Relaxed structures: InS

In InS, one S atom in 16 was replaced by Al, Zn or Ga. All runs used one cell of 32 atoms, in which the atoms and the lattice relaxed.

Al substituting for S in InS (Pnnm), 1 in 16, relaxed in PBEsol:
32
Lattice="-7.8511 0.0023 0 3.9256 -0.0012 7.8534 0.0374 11.4375 0" pbc="T T T"
In -7.8 1.209 0
In -3.876 1.511 0
S -3.919 4.142 0
S 0.012 4.253 0
Al -7.824 6.585 0
S -3.891 7.567 0
In -0.01 9.808 0
In -3.951 10.127 0
S -5.872 1.729 1.933
S -1.952 1.725 1.928
In -5.868 4.277 1.988
In -1.99 4.277 1.989
In -5.783 7.218 1.96
In -1.993 7.218 1.97
S -5.884 9.774 2.001
S -1.919 9.772 2.008
S -3.899 7.41 3.813
In -3.872 1.438 3.899
S 0.008 4.045 3.893
In -3.931 10.033 3.907
In -0.005 10.032 3.947
In 0.054 1.437 3.954
S -3.918 4.046 3.961
S 0.027 7.409 4.04
S 2.007 9.771 5.845
S -1.947 1.728 5.92
S 1.974 1.724 5.925
In -1.943 4.275 5.866
In 1.935 4.276 5.865
In -1.858 7.217 5.893
In 1.933 7.217 5.883
S -1.959 9.773 5.852

Zn substituting for S in InS (Pnnm), 1 in 16, relaxed in PBEsol:
32
Lattice="-7.8438 -0.0056 0 3.9219 0.0028 7.8364 0.0157 11.4245 0" pbc="T T T"
In -7.799 1.448 0
In -3.881 1.452 0
S -3.921 4.055 0
S -0.003 4.143 0
Zn -7.824 6.598 0
S -3.908 7.5 0
In -3.955 10.06 0
In -0.023 10.097 0
S -5.944 9.72 1.935
S -1.893 9.724 1.936
S -5.871 1.71 1.955
S -1.957 1.709 1.952
In -5.863 4.274 1.977
In -1.977 4.275 1.973
In -5.816 7.166 1.96
In -1.987 7.169 1.968
S -3.912 7.426 3.814
In -3.882 1.435 3.901
In 0.04 1.437 3.936
S -3.92 4.042 3.939
S 0.002 4.044 3.897
In -3.947 10.025 3.91
In -0.025 10.027 3.927
S 0.01 7.429 4.022
S -1.949 1.713 5.881
S 1.965 1.712 5.884
In -1.941 4.277 5.86
In 1.945 4.278 5.863
In -1.894 7.169 5.876
In 1.934 7.172 5.868
S -2.022 9.723 5.901
S 2.029 9.727 5.9

Ga substituting for S in InS (Pnnm), 1 in 16, relaxed in PBEsol:
32
Lattice="-7.8546 -0.0018 0 3.9273 0.0009 7.8432 0.0326 11.4394 0" pbc="T T T"
In -7.8 1.395 0
In -3.874 1.479 0
S -3.921 4.102 0
S 0.01 4.228 0
Ga -7.818 6.666 0
S -3.896 7.526 0
In -0.018 10.038 0
In -3.954 10.093 0
S -5.874 1.719 1.943
S -1.953 1.718 1.939
In -5.875 4.274 1.986
In -1.998 4.276 1.986
In -5.788 7.185 1.963
In -1.996 7.187 1.967
S -5.913 9.742 1.968
S -1.905 9.743 1.974
S -3.905 7.411 3.818
In -3.87 1.427 3.905
In 0.058 1.428 3.938
S 0.005 4.032 3.888
In -3.942 10.026 3.895
In -0.015 10.026 3.948
S -3.922 4.031 3.955
S 0.022 7.412 4.025
S -1.946 1.72 5.9
S 1.974 1.719 5.904
In -1.948 4.275 5.857
In 1.929 4.277 5.857
In -1.86 7.186 5.88
In 1.932 7.188 5.876
S -1.986 9.743 5.875
S 2.023 9.744 5.87
